Computed properties of GeNb3C3Sn (Amm2)

GeNb3C3Sn was built from GeSi3C3Sn (Amm2; itself made from SiC by substitution) by replacing Si by Ta, then replacing Ta by Nb.

Method
PBEsol: plane-wave DFT (our DFT code), gave the structure
HSE06: hybrid DFT (our DFT code), relaxed for itself
PET-MAD-S 1.6: machine-learned potential, relaxed for itself
r2SCAN: meta-GGA DFT (our DFT code), relaxed for itself

Computing times, on virtual CPUs of a shared AMD EPYC server
Method | k-points | One run
PBEsol (our DFT code) | 11×7×7 | 68 s on 1 CPU
OFR2 (VASP) | 11×7×7 | not given
r2SCAN (our DFT code) | 11×7×7 | 61 s on 1 CPU
HISS (our DFT code) | 9×6×6 | 78 s on 6 CPUs
HSE06 (our DFT code) | 9×6×6 | 68 s on 6 CPUs
PET-MAD-S 1.6 | n/a | under 1 s on 1 CPU
One run is the wall time to compute the 8-atom cell from scratch, at fixed geometry with those k-points, plus any analysis of its bands, orbitals and charges, which differs between methods.

The formation energy's elemental references include diamond-cubic C. HSE06 tends to make a metal's bands too wide and its moments too large, so a GGA is often nearer to measurement. The density of states is a broadened average over interpolated bands, and can be 20% or more from the value at the Fermi level itself.

Structure
Orthorhombic, Amm2 (No. 38), with a = 3.429 Å, b = 7.444 Å, c = 10.386 Å
C 4e (1/2, 0.245, 0.2473), 2a (0, 0, 0.4985)
Nb 4d (0, 0.301, 0.1431), 2b (1/2, 0, 0.8326)
Ge 2a (0, 0, 0.0194)
Sn 2b (1/2, 0, 0.3688)

Properties
Property | PBEsol | HSE06 | PET-MAD-S 1.6 | r2SCAN
Formation energy (eV/atom) | 0.412 | 0.371 | 0.370 | 0.297
Volume per atom (Å³) | 16.57 | 16.69 | 17.10 | 16.91
Bulk modulus (GPa) | 132 | n/a | n/a | 131
Density of states at E_F (states/eV per atom) | 0.39 | 0.25 | n/a | 0.36
Shear modulus (GPa) | 28 | n/a | n/a | 38
Debye temperature from elasticity (K) | 279 | n/a | n/a | 323
Highest phonon at Γ (cm⁻¹) | 626 | 650 | 573 | 622

It has no band gap in PBEsol. It has none in HISS or HSE06 either.

Stability
At 0 K, PBEsol finds no imaginary vibration at the zone centre, though PET-MAD-S 1.6 finds it unstable against strain. In PBEsol it is unstable against its elements.